Relaxed structures: ZnAl2O4

In ZnAl2O4, every Zn atom was replaced by Cu or Cd. Each began in the structure of ZnAl2O4, and the atoms and the lattice relaxed within its symmetry.

ZnAl2O4 (Fd-3m), relaxed in PBE (VASP):
{"group": "Fd-3m", "origin": 2, "cell": {"a": 8.177}, "sites": [["Al", "16d", 0, 0, 0.5], ["O", "32e", 0.0144, 0.0144, 0.7356], ["Zn", "8a", 0.125, 0.125, 0.125]]}

CuAl2O4 (Fd-3m), spin-polarized, relaxed in PBE (VASP):
{"group": "Fd-3m", "origin": 2, "cell": {"a": 8.168}, "sites": [["Al", "16d", 0, 0, 0.5], ["Cu", "8a", 0.125, 0.125, 0.125], ["O", "32e", 0.0147, 0.0147, 0.7353]]}

CdAl2O4 (Fd-3m), held on the lattice of ZnAl2O4, relaxed in PBE (VASP):
{"group": "Fd-3m", "origin": 2, "cell": {"a": 8.177}, "sites": [["Al", "16d", 0, 0, 0.5], ["Cd", "8a", 0.125, 0.125, 0.125], ["O", "32e", 0.0199, 0.0199, 0.7301]]}
